Relaxed structures from a DFT study of Er on Ge's site in GeTe (R3m)

They can include metastable forms and reference structures, such as a clean host or a free molecule. Learned potentials proposed many of the starting structures, and made any amorphous part.

A periodic cell (ErGe24Te25, charge +1), relaxed in r2SCAN+rVV10:
50
Lattice="0 0 -10.8076 10.4285 6.0209 -3.6025 0 -12.0418 -3.6025" pbc="T T T"
Ge 8.296 -4.86 -14.44
Ge 10.383 -1.165 -14.434
Te 0.048 -9.604 -12.971
Te 6.291 1.22 -12.955
Te 2.113 -6.025 -12.944
Te 6.252 -6.027 -12.925
Te 4.185 -2.399 -12.949
Te 8.354 -2.401 -12.937
Te 8.364 4.826 -12.916
Ge 4.155 -7.259 -10.851
Ge 6.129 -3.564 -10.915
Ge 10.415 -3.62 -10.896
Ge 8.313 -0.023 -10.864
Ge 2.077 -3.62 -10.837
Ge 4.185 -0.012 -10.837
Ge 6.221 3.59 -10.84
Ge 10.37 3.595 -10.838
Te 8.327 -4.788 -9.389
Te 2.145 -1.185 -9.371
Te 2.106 -8.421 -9.315
Te 0.031 -4.794 -9.318
Te 4.184 -4.802 -9.335
Te 6.273 -1.183 -9.339
Te 4.184 2.412 -9.3
Te 8.338 2.405 -9.323
Ge 10.409 1.067 -7.313
Ge 6.224 1.199 -7.251
Ge 8.325 4.805 -7.317
Ge 2.077 -6.031 -7.241
Ge 6.235 -6.029 -7.225
Ge 4.19 -2.472 -7.235
Ge 8.335 -2.422 -7.235
Ge 2.091 1.202 -7.218
Te 4.203 -7.212 -5.75
Te 0.021 -7.222 -5.743
Te 2.105 -3.612 -5.736
Te 6.294 -3.605 -5.715
Te 0.005 0.002 -5.718
Te 4.194 0.005 -5.713
Te 8.366 -0.001 -5.734
Te 6.276 3.619 -5.727
Ge 4.273 2.462 -3.776
Ge 4.137 -4.839 -3.662
Ge 2.069 -1.213 -3.692
Ge 2.082 -8.421 -3.631
Ge 6.244 -1.212 -3.635
Ge 8.332 2.388 -3.623
Te 0.018 -2.441 -2.187
Te 2.113 1.217 -2.195
Er 0.014 0.002 -0.395

A periodic cell (ErGe24Te25, charge -1), relaxed in r2SCAN+rVV10:
50
Lattice="0 0 -10.8076 10.4285 6.0209 -3.6025 0 -12.0418 -3.6025" pbc="T T T"
Ge 8.389 -4.821 -14.503
Ge 10.419 -1.167 -14.425
Te 0.043 -9.611 -12.872
Te 2.114 -6.028 -12.919
Te 6.27 -6.038 -12.895
Te 4.175 -2.392 -12.928
Te 8.356 -2.404 -12.912
Te 8.288 4.783 -12.886
Te 10.403 -6.034 -12.841
Te 6.236 1.204 -12.844
Ge 8.381 -7.202 -11.017
Ge 4.197 -7.256 -10.862
Ge 6.164 -3.579 -10.903
Ge 4.219 0.033 -10.916
Ge 8.307 0.016 -10.856
Ge 2.066 -3.578 -10.829
Ge 6.178 3.566 -10.818
Te 2.098 -8.447 -9.269
Te 0.014 -4.777 -9.307
Te 4.182 -4.806 -9.305
Te 8.294 -4.823 -9.305
Te 2.127 -1.183 -9.267
Te 6.265 -1.175 -9.317
Te 8.335 2.43 -9.292
Te 4.125 2.383 -9.242
Ge 0.003 -9.663 -7.301
Ge 6.248 -6.063 -7.287
Ge 0.021 -2.364 -7.299
Ge 10.411 1.104 -7.303
Ge 2.085 1.202 -7.289
Ge 6.251 1.238 -7.264
Ge 2.095 -6.046 -7.235
Ge 4.198 -2.435 -7.223
Ge 8.361 -2.448 -7.224
Te 2.061 -10.848 -5.698
Te 0.016 -7.229 -5.723
Te 2.095 -3.602 -5.707
Te 6.296 -3.622 -5.704
Te 4.166 0.021 -5.667
Te 8.354 0.004 -5.702
Te 10.395 3.57 -5.707
Te 4.164 -7.239 -5.642
Te 6.265 3.614 -5.644
Er 10.403 6.003 -3.854
Ge 4.333 2.501 -3.795
Ge 2.141 -8.403 -3.711
Ge 4.165 -4.857 -3.654
Ge 2.059 -1.181 -3.696
Ge 8.301 2.414 -3.682
Ge 6.238 -1.184 -3.633

A periodic cell (ErGe49Te50, charge +1), relaxed in r2SCAN+rVV10:
100
Lattice="10.4285 -6.0209 -7.205 0 12.0418 -7.205 10.4285 6.0209 7.205" pbc="T T T"
Ge 10.443 3.563 -10.882
Ge 8.336 7.158 -10.86
Ge 12.549 7.157 -10.859
Te 10.437 -1.135 -9.392
Te 8.347 2.467 -9.392
Te 12.527 2.467 -9.395
Te 6.257 6.066 -9.38
Te 10.437 6.072 -9.38
Te 14.618 6.065 -9.377
Te 4.192 9.69 -9.386
Te 8.345 9.683 -9.367
Te 12.533 9.684 -9.369
Te 16.683 9.687 -9.384
Ge 10.444 1.152 -7.266
Ge 8.385 4.768 -7.276
Ge 12.497 4.767 -7.272
Ge 10.444 8.326 -7.27
Ge 6.286 8.372 -7.26
Ge 14.599 8.371 -7.259
Ge 4.202 11.976 -7.231
Ge 8.354 11.977 -7.236
Ge 12.533 11.979 -7.241
Ge 16.681 11.975 -7.229
Te 10.437 -3.509 -5.835
Te 8.355 0.069 -5.781
Te 12.523 0.07 -5.78
Te 6.258 3.67 -5.78
Te 10.435 3.666 -5.793
Te 14.619 3.671 -5.784
Te 4.182 7.279 -5.789
Te 8.357 7.261 -5.791
Te 12.52 7.259 -5.787
Te 16.694 7.28 -5.79
Te 2.076 10.905 -5.782
Te 6.269 10.884 -5.764
Te 10.44 10.858 -5.771
Te 14.605 10.884 -5.762
Te 18.795 10.904 -5.777
Ge 16.544 2.433 -3.753
Ge 6.286 -1.266 -3.653
Ge 14.603 -1.269 -3.654
Ge 4.34 2.429 -3.749
Ge 2.103 5.976 -3.661
Ge 18.785 5.98 -3.661
Ge 4.194 9.585 -3.663
Ge 16.687 9.584 -3.659
Ge 10.443 13.047 -3.745
Ge 6.269 13.193 -3.661
Ge 14.612 13.195 -3.663
Ge 10.444 -1.203 -3.596
Ge 8.373 2.379 -3.624
Ge 12.509 2.379 -3.623
Ge 6.284 6.003 -3.632
Ge 10.44 5.974 -3.642
Ge 14.601 6.003 -3.634
Ge 8.349 9.562 -3.636
Ge 12.534 9.562 -3.634
Te 2.129 1.276 -2.226
Te 6.288 1.273 -2.175
Te 14.589 1.276 -2.178
Te 18.746 1.274 -2.222
Te 4.2 4.886 -2.192
Te 8.356 4.88 -2.168
Te 12.518 4.879 -2.17
Te 16.677 4.886 -2.194
Te 10.437 8.476 -2.162
Te 8.357 12.078 -2.201
Te 12.52 12.076 -2.199
Te 10.437 15.682 -2.223
Te 10.437 1.275 -2.145
Te 6.258 8.482 -2.15
Te 14.614 8.482 -2.147
Ge 6.256 3.559 -0.053
Ge 14.629 3.557 -0.056
Ge 4.185 7.188 -0.052
Ge 10.444 10.79 -0.058
Ge 2.111 3.624 -0.043
Ge 10.442 3.576 -0.024
Ge 18.775 3.622 -0.047
Ge 8.35 7.183 -0.035
Ge 12.53 7.18 -0.035
Ge 16.7 7.189 -0.05
Ge 6.283 10.786 -0.047
Ge 14.61 10.783 -0.044
Ge 8.351 14.406 -0.04
Ge 12.537 14.407 -0.038
Te 4.175 2.473 1.434
Te 8.336 2.472 1.424
Te 12.54 2.471 1.423
Te 16.7 2.473 1.431
Te 6.259 6.089 1.435
Te 10.434 6.085 1.437
Te 14.614 6.088 1.435
Te 8.369 9.689 1.431
Te 12.507 9.687 1.432
Te 10.439 13.304 1.427
Ge 8.325 4.75 3.525
Ge 12.56 4.754 3.523
Ge 10.441 8.388 3.531
Er 10.435 6.087 6.767

A periodic cell (ErGe49Te50, charge +1), relaxed in r2SCAN+rVV10:
100
Lattice="10.4285 -6.0209 -7.205 0 12.0418 -7.205 10.4285 6.0209 7.205" pbc="T T T"
Ge 10.438 3.606 -10.865
Ge 8.347 7.232 -10.854
Ge 12.531 7.231 -10.854
Te 10.439 -1.192 -9.397
Te 8.354 2.415 -9.39
Te 12.526 2.418 -9.391
Te 6.264 6.02 -9.384
Te 10.438 6.025 -9.383
Te 14.616 6.021 -9.384
Te 4.186 9.632 -9.395
Te 8.353 9.647 -9.386
Te 12.528 9.646 -9.385
Te 16.689 9.632 -9.394
Ge 10.44 1.216 -7.258
Ge 8.376 4.831 -7.263
Ge 12.502 4.833 -7.265
Ge 6.277 8.424 -7.258
Ge 10.441 8.389 -7.265
Ge 14.608 8.429 -7.256
Ge 8.353 -2.375 -7.236
Ge 2.12 8.421 -7.233
Te 10.438 -3.607 -5.814
Te 8.353 0.019 -5.783
Te 12.527 0.02 -5.78
Te 6.263 3.623 -5.784
Te 10.44 3.621 -5.795
Te 14.613 3.626 -5.785
Te 4.193 7.225 -5.784
Te 8.362 7.22 -5.796
Te 12.526 7.223 -5.794
Te 16.691 7.229 -5.784
Te 2.1 10.842 -5.807
Te 6.276 10.83 -5.778
Te 10.44 10.835 -5.782
Te 14.607 10.834 -5.778
Te 18.776 10.845 -5.805
Ge 6.274 -1.199 -3.65
Ge 14.604 -1.2 -3.651
Ge 4.318 2.493 -3.733
Ge 16.561 2.496 -3.733
Ge 2.097 6.034 -3.651
Ge 18.782 6.034 -3.651
Ge 10.441 13.078 -3.741
Ge 6.259 13.242 -3.651
Ge 14.623 13.243 -3.653
Ge 10.441 -1.173 -3.647
Ge 8.374 2.426 -3.627
Ge 12.504 2.429 -3.626
Ge 6.284 6.043 -3.628
Ge 10.44 6.032 -3.632
Ge 14.598 6.043 -3.63
Ge 4.202 9.626 -3.646
Ge 8.346 9.615 -3.629
Ge 12.532 9.617 -3.629
Ge 16.679 9.626 -3.644
Te 2.13 1.228 -2.224
Te 6.282 1.224 -2.191
Te 10.441 1.214 -2.155
Te 14.596 1.224 -2.193
Te 18.748 1.227 -2.22
Te 4.202 4.834 -2.194
Te 8.361 4.833 -2.167
Te 12.523 4.834 -2.166
Te 16.679 4.836 -2.193
Te 6.271 8.435 -2.154
Te 10.439 8.434 -2.166
Te 14.609 8.434 -2.158
Te 8.356 12.023 -2.197
Te 12.525 12.026 -2.196
Te 10.441 15.613 -2.222
Ge 4.206 -0.013 -0.028
Ge 8.353 0.003 -0.031
Ge 12.527 0.003 -0.032
Ge 16.672 -0.009 -0.031
Ge 2.094 3.648 -0.03
Ge 6.261 3.616 -0.042
Ge 10.441 3.622 -0.034
Ge 14.62 3.615 -0.046
Ge 4.189 7.232 -0.039
Ge 8.358 7.233 -0.035
Ge 12.519 7.234 -0.038
Ge 16.691 7.232 -0.04
Ge 6.274 10.846 -0.043
Ge 14.606 10.844 -0.043
Ge 10.442 10.859 -0.048
Ge 8.334 14.446 -0.03
Te 4.181 2.413 1.426
Te 8.354 2.422 1.426
Te 12.529 2.421 1.422
Te 16.699 2.415 1.426
Te 6.274 6.025 1.425
Te 10.438 6.029 1.425
Te 14.603 6.025 1.421
Te 8.365 9.647 1.421
Te 12.517 9.646 1.422
Te 10.44 13.256 1.428
Ge 8.332 4.804 3.537
Ge 12.546 4.804 3.532
Ge 10.438 8.457 3.532
Er 10.439 6.022 6.764

A periodic cell (ErGe24Te25, charge +1), relaxed in HSE06:
50
Lattice="0 0 -10.8076 10.4285 6.0209 -3.6025 0 -12.0418 -3.6025" pbc="T T T"
Ge 8.305 -4.86 -14.438
Ge 10.391 -1.17 -14.429
Te 0.045 -9.593 -12.967
Te 4.182 -2.398 -12.956
Te 6.287 1.218 -12.96
Te 2.113 -6.027 -12.947
Te 6.253 -6.023 -12.936
Te 8.354 -2.404 -12.945
Te 8.356 4.819 -12.916
Ge 6.115 -3.554 -10.918
Ge 10.415 -3.631 -10.889
Ge 8.315 -0.022 -10.86
Ge 4.155 -7.26 -10.845
Ge 2.082 -3.616 -10.826
Ge 4.18 -0.015 -10.825
Ge 6.225 3.59 -10.83
Ge 10.372 3.595 -10.836
Te 8.311 -4.786 -9.404
Te 2.143 -1.19 -9.367
Te 2.108 -8.426 -9.318
Te 0.027 -4.795 -9.325
Te 4.186 -4.804 -9.341
Te 6.273 -1.184 -9.343
Te 4.184 2.413 -9.307
Te 8.343 2.402 -9.331
Ge 10.412 1.047 -7.315
Ge 8.331 4.808 -7.316
Ge 2.076 -6.028 -7.234
Ge 6.24 -6.033 -7.212
Ge 4.185 -2.466 -7.225
Ge 8.344 -2.42 -7.225
Ge 2.089 1.204 -7.219
Ge 6.224 1.203 -7.241
Te 0.017 -7.226 -5.753
Te 4.202 -7.213 -5.755
Te 2.096 -3.608 -5.742
Te 6.294 -3.605 -5.722
Te 0.008 -0.002 -5.723
Te 4.188 0.012 -5.721
Te 8.368 -0.004 -5.74
Te 6.278 3.623 -5.739
Ge 4.293 2.474 -3.777
Ge 4.136 -4.833 -3.657
Ge 2.068 -1.211 -3.686
Ge 2.078 -8.422 -3.62
Ge 6.246 -1.212 -3.632
Ge 8.326 2.392 -3.612
Te 0.014 -2.455 -2.2
Te 2.127 1.223 -2.208
Er 0.014 0.009 -0.368

A periodic cell (ErGe24Te25, charge -1), relaxed in HSE06:
50
Lattice="0 0 -10.8076 10.4285 6.0209 -3.6025 0 -12.0418 -3.6025" pbc="T T T"
Ge 8.41 -4.812 -14.489
Te 0.05 -9.614 -12.89
Te 2.121 -6.026 -12.942
Te 6.277 -6.038 -12.922
Te 4.178 -2.39 -12.938
Te 8.363 -2.405 -12.937
Te 6.239 1.206 -12.857
Te 8.269 4.774 -12.885
Ge 6.146 -3.565 -10.891
Ge 4.223 0.043 -10.899
Ge 4.206 -7.26 -10.835
Ge 0.003 -7.196 -10.805
Ge 2.063 -3.571 -10.804
Ge 8.32 0.02 -10.834
Ge 6.166 3.56 -10.806
Te 2.096 -8.459 -9.291
Te 0.018 -4.779 -9.316
Te 4.175 -4.803 -9.333
Te 8.28 -4.841 -9.338
Te 2.124 -1.169 -9.286
Te 6.268 -1.17 -9.337
Te 8.336 2.434 -9.319
Te 4.096 2.365 -9.221
Te 10.38 5.993 -9.226
Ge 8.394 4.844 -7.441
Ge 0.007 -9.683 -7.27
Ge 6.246 -6.064 -7.257
Ge 0.041 -2.353 -7.286
Ge 10.415 1.087 -7.292
Ge 2.071 1.194 -7.311
Ge 2.091 -6.045 -7.213
Ge 4.197 -2.421 -7.204
Ge 8.367 -2.448 -7.203
Ge 6.247 1.251 -7.234
Te 0.02 -7.228 -5.731
Te 4.161 -7.243 -5.655
Te 2.1 -3.597 -5.731
Te 6.298 -3.615 -5.713
Te 4.152 0.023 -5.689
Te 8.36 -0.001 -5.73
Te 10.375 3.571 -5.736
Te 6.267 3.617 -5.638
Er 10.381 5.994 -3.868
Ge 4.374 2.523 -3.798
Ge 2.15 -8.408 -3.691
Ge 2.046 -1.175 -3.67
Ge 8.302 2.42 -3.658
Ge 4.179 -4.849 -3.631
Ge 6.242 -1.186 -3.612
Te 2.05 1.183 -2.096

A periodic cell (ErGe24Te25, net moment 1 μB), relaxed in HSE06:
50
Lattice="0 0 -10.8076 10.4285 6.0209 -3.6025 0 -12.0418 -3.6025" pbc="T T T"
Ge 10.393 -1.146 -14.473
Ge 8.296 -4.844 -14.438
Ge 8.339 2.377 -14.411
Te 0.031 -9.595 -12.967
Te 6.282 1.205 -12.961
Te 2.09 -6.024 -12.917
Te 6.241 -6.023 -12.928
Te 4.175 -2.413 -12.925
Te 8.322 -2.41 -12.906
Te 8.357 4.821 -12.913
Ge 6.122 -3.529 -10.963
Ge 2.128 -3.616 -10.867
Ge 10.416 -3.612 -10.891
Ge 8.348 -0.023 -10.9
Ge 4.152 -7.243 -10.846
Ge 4.193 -0.033 -10.819
Ge 6.225 3.591 -10.828
Ge 10.385 3.58 -10.836
Te 8.317 -4.79 -9.392
Te 2.137 -1.202 -9.365
Te 2.095 -8.42 -9.318
Te 0.015 -4.812 -9.296
Te 4.16 -4.816 -9.292
Te 6.26 -1.205 -9.314
Te 4.181 2.411 -9.299
Te 8.336 2.391 -9.326
Ge 2.104 -5.994 -7.289
Ge 4.207 -2.475 -7.268
Ge 8.365 -2.377 -7.265
Ge 8.341 4.812 -7.315
Ge 6.232 -6.015 -7.206
Ge 2.098 1.208 -7.213
Ge 6.236 1.19 -7.243
Te 4.186 -7.209 -5.756
Te 0 -7.225 -5.719
Te 2.077 -3.634 -5.702
Te 6.271 -3.607 -5.693
Te 0.003 -0.002 -5.717
Te 4.187 -0.001 -5.715
Te 8.342 -0.016 -5.69
Te 6.269 3.616 -5.734
Ge 0.008 -4.981 -3.756
Ge 4.291 2.473 -3.788
Ge 4.157 -4.807 -3.696
Ge 2.082 -1.22 -3.686
Ge 6.292 -1.208 -3.686
Ge 2.072 -8.4 -3.613
Te 0.013 -2.449 -2.187
Te 2.108 1.214 -2.195
Er 0.005 0 -0.386

A periodic cell (ErGe24Te25, charge +1), relaxed in DD-RSH-CAM:
50
Lattice="0 0 -10.8076 10.4285 6.0209 -3.6025 0 -12.0418 -3.6025" pbc="T T T"
Ge 8.301 -4.861 -14.45
Ge 10.39 -1.169 -14.443
Te 0.046 -9.592 -12.946
Te 2.114 -6.024 -12.932
Te 6.25 -6.024 -12.922
Te 4.177 -2.395 -12.945
Te 8.353 -2.406 -12.932
Te 6.285 1.218 -12.945
Te 8.357 4.82 -12.89
Ge 4.157 -7.26 -10.861
Ge 6.115 -3.553 -10.936
Ge 10.417 -3.634 -10.906
Ge 8.314 -0.024 -10.877
Ge 2.081 -3.613 -10.838
Ge 4.178 -0.017 -10.837
Ge 6.225 3.59 -10.844
Ge 10.37 3.593 -10.849
Te 8.297 -4.777 -9.394
Te 2.108 -8.426 -9.305
Te 0.028 -4.795 -9.311
Te 4.189 -4.806 -9.326
Te 2.144 -1.189 -9.346
Te 6.275 -1.184 -9.328
Te 4.184 2.413 -9.293
Te 8.34 2.4 -9.318
Ge 10.413 1.046 -7.334
Ge 6.225 1.205 -7.258
Ge 8.335 4.81 -7.335
Ge 2.076 -6.03 -7.248
Ge 6.24 -6.034 -7.224
Ge 4.186 -2.467 -7.24
Ge 8.346 -2.422 -7.237
Ge 2.091 1.205 -7.233
Te 0.017 -7.232 -5.743
Te 4.2 -7.215 -5.741
Te 2.095 -3.607 -5.73
Te 6.295 -3.604 -5.709
Te 0.009 -0.001 -5.713
Te 4.189 0.012 -5.707
Te 8.367 0 -5.725
Te 6.285 3.627 -5.727
Ge 4.294 2.474 -3.799
Ge 4.135 -4.833 -3.673
Ge 2.066 -1.208 -3.702
Ge 2.075 -8.423 -3.632
Ge 6.245 -1.211 -3.647
Ge 8.325 2.393 -3.624
Te 0.014 -2.472 -2.191
Te 2.14 1.231 -2.203
Er 0.014 0.008 -0.356

A periodic cell (ErGe24Te25, charge -1), relaxed in DD-RSH-CAM:
50
Lattice="0 0 -10.8076 10.4285 6.0209 -3.6025 0 -12.0418 -3.6025" pbc="T T T"
Ge 8.398 -4.814 -14.512
Ge 10.421 -1.172 -14.43
Te 0.052 -9.605 -12.86
Te 2.113 -6.029 -12.911
Te 6.274 -6.036 -12.896
Te 4.173 -2.388 -12.92
Te 8.356 -2.406 -12.909
Te 8.275 4.776 -12.859
Te 6.241 1.206 -12.843
Ge 4.201 -7.258 -10.87
Ge 6.157 -3.571 -10.917
Ge 4.222 0.036 -10.922
Ge 8.308 0.015 -10.862
Ge 2.062 -3.57 -10.828
Ge 6.169 3.56 -10.82
Te 2.094 -8.451 -9.259
Te 0.012 -4.783 -9.298
Te 4.185 -4.81 -9.305
Te 8.268 -4.826 -9.313
Te 2.133 -1.171 -9.255
Te 6.264 -1.176 -9.308
Te 8.338 2.432 -9.29
Te 6.281 -8.412 -9.241
Te 4.109 2.373 -9.227
Te 10.401 6.002 -9.235
Er 10.388 -6.042 -7.447
Ge 8.391 4.844 -7.435
Ge 0.001 -9.674 -7.303
Ge 6.252 -6.057 -7.282
Ge 0.032 -2.363 -7.31
Ge 10.416 1.098 -7.315
Ge 2.082 1.203 -7.299
Ge 6.248 1.247 -7.267
Ge 2.094 -6.043 -7.239
Ge 8.367 -2.455 -7.226
Ge 4.195 -2.435 -7.227
Te 0.015 -7.233 -5.717
Te 2.092 -3.6 -5.704
Te 6.293 -3.618 -5.693
Te 4.155 0.017 -5.66
Te 8.358 0.004 -5.703
Te 10.385 3.556 -5.71
Te 4.167 -7.241 -5.639
Ge 4.348 2.508 -3.812
Ge 2.143 -8.404 -3.715
Ge 4.165 -4.852 -3.657
Ge 2.054 -1.184 -3.699
Ge 8.306 2.418 -3.682
Ge 6.241 -1.184 -3.641
Te 2.074 1.196 -2.096

A periodic cell (ErGe24Te25, net moment 1 μB), relaxed in DD-RSH-CAM:
50
Lattice="0 0 -10.8076 10.4285 6.0209 -3.6025 0 -12.0418 -3.6025" pbc="T T T"
Ge 8.293 -4.844 -14.457
Ge 10.396 -1.136 -14.483
Te 0.031 -9.58 -12.934
Te 2.092 -6.027 -12.901
Te 6.239 -6.024 -12.908
Te 4.17 -2.409 -12.913
Te 8.329 -2.409 -12.897
Te 6.284 1.207 -12.941
Te 8.348 4.816 -12.873
Ge 6.136 -3.537 -10.97
Ge 4.154 -7.244 -10.874
Ge 2.112 -3.616 -10.889
Ge 10.417 -3.614 -10.912
Ge 8.34 -0.022 -10.92
Ge 10.382 3.578 -10.855
Ge 4.194 -0.032 -10.849
Ge 6.22 3.587 -10.839
Te 8.301 -4.78 -9.375
Te 2.096 -8.419 -9.295
Te 0.015 -4.806 -9.277
Te 4.166 -4.814 -9.284
Te 2.15 -1.21 -9.333
Te 6.26 -1.202 -9.298
Te 4.175 2.408 -9.282
Te 8.335 2.39 -9.305
Ge 2.102 -6.003 -7.296
Ge 4.216 -2.477 -7.279
Ge 8.357 -2.393 -7.287
Ge 6.237 1.193 -7.271
Ge 8.342 4.814 -7.332
Ge 6.232 -6.012 -7.236
Ge 2.097 1.208 -7.224
Te 0.002 -7.231 -5.708
Te 4.191 -7.209 -5.736
Te 2.082 -3.629 -5.693
Te 6.277 -3.611 -5.674
Te 0.003 -0.003 -5.703
Te 4.188 -0.002 -5.694
Te 8.347 -0.013 -5.683
Te 6.277 3.622 -5.722
Ge 0.008 -4.966 -3.765
Ge 4.284 2.469 -3.812
Ge 4.152 -4.813 -3.716
Ge 2.082 -1.218 -3.707
Ge 6.282 -1.206 -3.693
Ge 2.072 -8.4 -3.643
Ge 8.341 2.376 -3.634
Te 0.013 -2.467 -2.171
Te 2.124 1.222 -2.194
Er 0.004 0 -0.369
